Relaxed structures from a DFT study of O on N's site in Si3N4 (P63/m); 2c (on the threefold axis) N site

They can include metastable forms, forms that only their symmetry keeps from distorting, and reference structures, such as a clean host or a free molecule. Many lattices were held, and may come from another functional.

A supercell with the defect (47 N, 1 O and 36 Si atoms, charge +1), relaxed in r2SCAN:
84
Lattice="3.8027 -6.5864 5.8111 -7.6053 0 5.8111 -3.8027 -6.5864 -5.8111" pbc="T T T"
N -2.784 -8.763 -2.181
N -6.186 -6.377 -2.182
N -2.43 -4.627 -2.176
N -1.021 -10.974 -0.725
Si -3.595 -9.265 -0.735
N -5.171 -8.553 -0.724
N -9.02 -6.789 -0.724
N -1.388 -6.802 -0.724
Si -6.22 -5.432 -0.727
Si -1.588 -5.062 -0.723
N -4.823 -4.403 -0.727
N -1.381 -1.976 -0.727
Si -0.216 -10.568 0.726
N -7.605 -8.782 0.735
N -2.76 -8.78 0.727
O 0 -8.782 0.725
Si -6.015 -8.104 0.724
Si -8.988 -7.744 0.724
Si -1.438 -7.701 0.726
N -6.194 -6.38 0.724
N -2.431 -4.631 0.727
Si -4.013 -3.912 0.729
N -3.802 -2.196 0.72
Si -2.211 -1.52 0.729
Si -2.427 -12.019 2.18
Si -5.395 -11.657 2.175
N -3.803 -10.977 2.178
N -1.022 -10.973 2.176
Si -3.596 -9.266 2.186
N -5.174 -8.554 2.176
N -9.018 -6.791 2.176
N -1.386 -6.801 2.177
Si -6.22 -5.43 2.175
Si 1.379 -5.426 2.186
Si -9.191 -5.068 2.186
Si -1.589 -5.061 2.18
N -7.606 -4.391 2.178
N -4.823 -4.406 2.179
N 0.001 -4.391 2.178
Si -7.391 -2.679 2.18
Si 0.208 -2.672 2.175
N -1.377 -1.974 2.18
N -6.23 -11.202 3.63
Si -7.809 -10.5 3.622
Si -0.205 -10.499 3.641
N -2.792 -8.755 3.635
N 0 -8.782 3.595
Si -6.015 -8.1 3.622
Si 1.59 -8.101 3.641
Si -8.991 -7.746 3.622
Si -1.384 -7.746 3.641
N -6.197 -6.381 3.63
N 1.42 -6.377 3.635
N -2.429 -4.627 3.63
Si -4.013 -3.913 3.632
N -6.595 -2.169 3.63
N -3.802 -2.196 3.639
Si -2.21 -1.519 3.633
Si -5.185 -1.155 3.633
N -7.605 -8.782 3.662
Si -5.389 -11.654 5.076
N -3.802 -10.977 5.085
Si -3.59 -9.266 5.088
N -5.196 -8.57 5.087
N -1.401 -6.794 5.084
Si -6.226 -5.426 5.076
Si 1.376 -5.43 5.087
Si -1.593 -5.07 5.085
N -7.605 -4.391 5.085
N -4.821 -4.418 5.087
N 0 -4.391 5.085
Si -7.396 -2.671 5.085
N -6.227 -11.173 6.538
N -2.795 -8.751 6.538
Si -5.95 -8.077 6.537
Si -1.381 -7.741 6.54
N -6.223 -6.392 6.538
N 1.424 -6.377 6.538
N -2.427 -4.618 6.535
Si -4.01 -3.912 6.535
N -6.588 -2.175 6.536
N -5.197 -8.572 7.988
N -1.404 -6.793 7.991
N -4.82 -4.415 7.987

A supercell with the defect (119 N, 1 O and 90 Si atoms, charge +1), relaxed in r2SCAN:
210
Lattice="0 -13.1728 0 -11.408 -6.5864 0 0 0 -14.5277" pbc="T T T"
N -10.029 -17.758 -13.801
N -6.597 -15.338 -13.801
Si -9.752 -14.663 -13.801
Si -5.183 -14.326 -13.801
N -10.028 -12.98 -13.801
N -2.379 -12.963 -13.801
N -6.229 -11.202 -13.801
Si -0.217 -10.569 -13.801
Si -7.814 -10.498 -13.801
N -10.389 -8.763 -13.801
N -7.605 -8.782 -13.802
N -2.759 -8.781 -13.801
O 0 -8.782 -13.802
Si -6.015 -8.104 -13.801
Si -8.988 -7.743 -13.801
Si -1.439 -7.701 -13.801
N -6.197 -6.38 -13.801
N -2.432 -4.631 -13.801
Si -4.015 -3.912 -13.801
N -3.803 -2.195 -13.801
Si -2.21 -1.521 -13.801
N -8.998 -15.157 -12.352
N -8.622 -11.007 -12.352
N -3.803 -10.977 -12.352
N -1.022 -10.975 -12.352
N -5.17 -8.55 -12.352
N -9.024 -6.789 -12.352
N -1.388 -6.801 -12.352
N -7.606 -4.391 -12.352
N 0 -4.391 -12.352
Si -9.191 -18.241 -12.34
Si -7.389 -15.853 -12.347
N -5.208 -13.378 -12.349
Si -10.029 -12.012 -12.34
Si -2.429 -12.02 -12.347
Si -5.398 -11.655 -12.348
Si -11.198 -9.257 -12.348
Si -3.596 -9.265 -12.34
Si -6.221 -5.433 -12.348
Si -1.59 -5.059 -12.347
N -4.824 -4.407 -12.349
N -1.376 -1.974 -12.349
N -10.033 -17.789 -10.895
N -6.596 -15.34 -10.899
Si -9.819 -14.687 -10.886
Si -5.184 -14.327 -10.895
N -9.999 -12.967 -10.895
N -2.382 -12.963 -10.899
N -6.229 -11.203 -10.897
Si -7.814 -10.499 -10.896
Si -0.204 -10.499 -10.886
N -10.39 -8.763 -10.897
N -7.605 -8.782 -10.905
N -2.784 -8.762 -10.895
N 0 -8.782 -10.935
Si -6.013 -8.104 -10.896
Si -8.988 -7.742 -10.896
Si -1.385 -7.746 -10.886
N -6.197 -6.38 -10.897
N -2.43 -4.628 -10.899
Si -4.014 -3.912 -10.895
N -3.803 -2.195 -10.898
Si -2.21 -1.52 -10.895
Si -9.195 -18.243 -9.438
Si -7.396 -15.848 -9.441
N -8.984 -15.145 -9.444
N -5.21 -13.379 -9.444
Si -10.025 -12.014 -9.438
Si -2.421 -12.017 -9.441
Si -5.395 -11.655 -9.442
N -8.622 -10.998 -9.444
N -3.802 -10.977 -9.447
N -1.018 -10.992 -9.444
Si -11.198 -9.26 -9.442
Si -3.596 -9.261 -9.438
N -5.178 -8.555 -9.444
N -9.016 -6.793 -9.444
N -1.405 -6.795 -9.444
Si -6.223 -5.431 -9.442
Si -1.591 -5.068 -9.441
N -7.606 -4.391 -9.447
N -4.822 -4.409 -9.444
N 0 -4.392 -9.447
N -1.376 -1.971 -9.444
N -10.033 -17.791 -7.99
N -6.589 -15.346 -7.991
Si -9.817 -14.69 -7.988
Si -5.184 -14.328 -7.99
N -9.997 -12.967 -7.99
N -2.39 -12.966 -7.991
N -6.229 -11.203 -7.991
Si -7.814 -10.498 -7.99
Si -0.208 -10.499 -7.988
N -10.39 -8.763 -7.991
N -7.605 -8.782 -7.993
N -2.785 -8.761 -7.99
N 0 -8.782 -7.999
Si -6.015 -8.104 -7.99
Si -8.988 -7.743 -7.99
Si -1.383 -7.743 -7.988
N -6.196 -6.38 -7.991
N -2.429 -4.62 -7.991
Si -4.013 -3.912 -7.99
N -3.803 -2.195 -7.991
Si -2.211 -1.519 -7.99
Si -9.196 -18.242 -6.537
Si -7.396 -15.848 -6.537
N -8.982 -15.144 -6.537
N -5.211 -13.379 -6.537
Si -10.025 -12.015 -6.537
Si -2.421 -12.017 -6.537
Si -5.394 -11.655 -6.537
N -8.622 -10.997 -6.537
N -3.802 -10.977 -6.538
N -1.019 -10.995 -6.537
Si -11.199 -9.26 -6.537
Si -3.595 -9.261 -6.537
N -5.178 -8.555 -6.537
N -9.015 -6.793 -6.537
N -1.408 -6.793 -6.537
Si -6.223 -5.431 -6.537
Si -1.591 -5.067 -6.537
N -7.606 -4.391 -6.538
N -4.821 -4.41 -6.537
N 0 -4.391 -6.538
N -1.375 -1.97 -6.537
N -10.033 -17.791 -5.085
N -6.589 -15.346 -5.084
Si -9.817 -14.69 -5.087
Si -5.184 -14.328 -5.085
N -9.997 -12.967 -5.085
N -2.39 -12.966 -5.084
N -6.229 -11.203 -5.084
Si -7.814 -10.498 -5.085
Si -0.208 -10.499 -5.087
N -10.39 -8.763 -5.084
N -7.605 -8.782 -5.082
N -2.785 -8.761 -5.085
N 0 -8.782 -5.076
Si -6.015 -8.104 -5.085
Si -8.988 -7.743 -5.085
Si -1.383 -7.743 -5.087
N -6.196 -6.38 -5.084
N -2.429 -4.62 -5.083
Si -4.013 -3.912 -5.085
N -3.803 -2.195 -5.083
Si -2.211 -1.519 -5.085
Si -9.195 -18.243 -3.636
Si -7.396 -15.848 -3.634
N -8.984 -15.145 -3.631
N -5.211 -13.379 -3.631
Si -10.025 -12.014 -3.637
Si -2.421 -12.017 -3.634
Si -5.395 -11.655 -3.633
N -8.622 -10.998 -3.63
N -3.802 -10.977 -3.628
N -1.018 -10.992 -3.631
Si -11.198 -9.26 -3.633
Si -3.596 -9.261 -3.637
N -5.178 -8.555 -3.631
N -9.016 -6.793 -3.63
N -1.405 -6.795 -3.631
Si -6.223 -5.431 -3.633
Si -1.591 -5.068 -3.634
N -7.606 -4.391 -3.628
N -4.822 -4.409 -3.631
N 0 -4.392 -3.628
N -1.376 -1.971 -3.631
N -10.033 -17.789 -2.179
N -6.596 -15.34 -2.176
Si -9.819 -14.687 -2.189
Si -5.184 -14.327 -2.18
N -9.999 -12.967 -2.179
N -2.382 -12.963 -2.176
N -6.229 -11.202 -2.178
Si -7.814 -10.499 -2.179
Si -0.204 -10.499 -2.189
N -10.39 -8.763 -2.178
N -7.605 -8.782 -2.17
N -2.784 -8.762 -2.18
Si -6.013 -8.104 -2.179
Si -8.988 -7.742 -2.179
Si -1.385 -7.746 -2.189
N -6.197 -6.38 -2.178
N -2.43 -4.628 -2.176
Si -4.014 -3.912 -2.18
N -3.803 -2.195 -2.177
Si -2.21 -1.52 -2.18
N 0 -8.782 -2.14
Si -9.191 -18.241 -0.735
Si -7.389 -15.853 -0.728
N -8.998 -15.157 -0.723
N -5.208 -13.378 -0.726
Si -10.029 -12.012 -0.735
Si -2.429 -12.02 -0.728
Si -5.398 -11.655 -0.727
N -8.622 -11.007 -0.723
N -3.803 -10.977 -0.722
N -1.022 -10.975 -0.723
Si -11.198 -9.257 -0.727
Si -3.596 -9.265 -0.735
N -5.17 -8.55 -0.723
N -9.024 -6.789 -0.723
N -1.388 -6.801 -0.723
Si -6.221 -5.433 -0.727
Si -1.59 -5.059 -0.728
N -7.606 -4.391 -0.722
N -4.824 -4.407 -0.726
N 0 -4.391 -0.722
N -1.376 -1.974 -0.726

A supercell with the defect (47 N, 1 O and 36 Si atoms, charge +1), relaxed in HSE06:
84
Lattice="3.7991 -6.5802 5.8041 -7.5982 0 5.8041 -3.7991 -6.5802 -5.8041" pbc="T T T"
N -2.78 -8.754 -2.178
N -6.18 -6.372 -2.178
N -2.429 -4.622 -2.173
N -1.021 -10.964 -0.723
Si -3.59 -9.257 -0.734
N -5.165 -8.546 -0.723
N -9.012 -6.781 -0.723
N -1.386 -6.794 -0.723
Si -6.217 -5.428 -0.725
Si -1.587 -5.056 -0.722
N -4.821 -4.399 -0.725
N -1.378 -1.975 -0.725
Si -0.218 -10.556 0.726
N -7.598 -8.774 0.735
N -2.756 -8.771 0.726
O 0 -8.774 0.724
Si -6.009 -8.098 0.723
Si -8.978 -7.735 0.723
Si -1.434 -7.694 0.726
N -6.189 -6.375 0.724
N -2.431 -4.626 0.726
Si -4.011 -3.908 0.728
N -3.799 -2.193 0.719
Si -2.209 -1.52 0.728
Si -2.427 -12.009 2.178
Si -5.391 -11.644 2.173
N -3.799 -10.966 2.176
N -1.022 -10.963 2.174
Si -3.591 -9.257 2.183
N -5.168 -8.546 2.174
N -9.01 -6.783 2.174
N -1.384 -6.794 2.174
Si -6.216 -5.427 2.173
Si 1.376 -5.422 2.183
Si -9.183 -5.061 2.183
Si -1.589 -5.055 2.178
N -7.599 -4.387 2.176
N -4.82 -4.403 2.177
N 0.001 -4.387 2.176
Si -7.382 -2.677 2.178
Si 0.21 -2.67 2.173
N -1.375 -1.973 2.177
N -6.225 -11.191 3.626
Si -7.804 -10.489 3.617
Si -0.207 -10.489 3.637
N 0 -8.774 3.591
N -2.788 -8.746 3.631
Si -6.009 -8.094 3.617
Si 1.589 -8.095 3.637
Si -8.981 -7.737 3.617
Si -1.382 -7.737 3.637
N -6.191 -6.376 3.626
N 1.418 -6.373 3.631
N -2.429 -4.622 3.626
Si -4.011 -3.909 3.628
N -6.588 -2.166 3.626
N -3.799 -2.194 3.635
Si -2.207 -1.519 3.629
Si -5.179 -1.152 3.629
N -7.598 -8.774 3.657
Si -5.385 -11.641 5.07
N -3.799 -10.967 5.079
Si -3.585 -9.258 5.082
N -5.191 -8.563 5.081
N -1.399 -6.786 5.079
Si -6.222 -5.423 5.07
Si 1.373 -5.427 5.082
Si -1.592 -5.063 5.079
N -7.598 -4.387 5.079
N -4.818 -4.414 5.081
N 0 -4.387 5.079
Si -7.387 -2.67 5.079
N -6.222 -11.162 6.53
N -2.791 -8.742 6.531
Si -5.946 -8.071 6.53
Si -1.378 -7.733 6.532
N -6.218 -6.388 6.53
N 1.423 -6.372 6.53
N -2.426 -4.613 6.528
Si -4.009 -3.908 6.527
N -6.581 -2.172 6.528
N -5.191 -8.564 7.978
N -1.403 -6.785 7.981
N -4.817 -4.412 7.978

A supercell with the defect (47 N, 1 O and 36 Si atoms, charge +1), relaxed in PBEsol:
84
Lattice="3.8129 -6.6042 5.8211 -7.6259 0 5.8211 -3.8129 -6.6042 -5.8211" pbc="T T T"
N -2.78 -8.784 -2.185
N -6.206 -6.406 -2.185
N -2.445 -4.631 -2.179
N -1.036 -11.005 -0.727
Si -3.592 -9.292 -0.736
N -5.178 -8.585 -0.725
N -9.041 -6.796 -0.725
N -1.387 -6.808 -0.727
Si -6.246 -5.456 -0.727
Si -1.597 -5.064 -0.724
N -4.849 -4.416 -0.727
N -1.377 -1.992 -0.727
Si -0.231 -10.593 0.728
N -7.626 -8.806 0.738
N -2.755 -8.803 0.728
O 0 -8.806 0.726
Si -6.027 -8.138 0.725
Si -9.004 -7.754 0.725
Si -1.432 -7.713 0.728
N -6.216 -6.408 0.726
N -2.447 -4.636 0.729
Si -4.037 -3.92 0.731
N -3.813 -2.201 0.721
Si -2.213 -1.536 0.731
Si -2.442 -12.062 2.184
Si -5.414 -11.676 2.179
N -3.813 -11.006 2.182
N -1.037 -11.004 2.182
Si -3.592 -9.293 2.19
N -5.18 -8.586 2.18
N -9.04 -6.797 2.18
N -1.385 -6.808 2.182
Si -6.246 -5.455 2.179
Si 1.374 -5.451 2.19
Si -9.221 -5.069 2.19
Si -1.598 -5.062 2.184
N -7.627 -4.403 2.182
N -4.849 -4.42 2.184
N 0.001 -4.403 2.182
Si -7.398 -2.688 2.185
Si 0.221 -2.681 2.179
N -1.374 -1.99 2.184
N -6.254 -11.223 3.636
Si -7.844 -10.526 3.627
Si -0.219 -10.525 3.648
N -2.789 -8.775 3.642
N 0 -8.806 3.599
Si -6.027 -8.134 3.628
Si 1.598 -8.135 3.648
Si -9.007 -7.757 3.628
Si -1.38 -7.756 3.648
N -6.218 -6.409 3.636
N 1.42 -6.406 3.642
N -2.444 -4.631 3.636
Si -4.037 -3.922 3.639
N -6.602 -2.172 3.637
N -3.813 -2.201 3.647
Si -2.211 -1.535 3.64
Si -5.191 -1.147 3.64
N -7.626 -8.806 3.669
Si -5.409 -11.673 5.085
N -3.813 -11.007 5.094
Si -3.587 -9.293 5.097
N -5.203 -8.603 5.094
N -1.4 -6.801 5.094
Si -6.251 -5.452 5.085
Si 1.371 -5.455 5.097
Si -1.602 -5.071 5.094
N -7.626 -4.403 5.094
N -4.846 -4.432 5.096
N 0 -4.403 5.094
Si -7.404 -2.681 5.094
N -6.251 -11.192 6.549
N -2.792 -8.771 6.55
Si -5.963 -8.112 6.549
N -6.246 -6.421 6.549
N 1.425 -6.405 6.55
N -2.442 -4.621 6.547
Si -4.034 -3.92 6.546
N -6.595 -2.179 6.547
Si -1.376 -7.752 6.552
N -5.203 -8.605 8.003
N -1.403 -6.799 8.005
N -4.845 -4.43 8.001
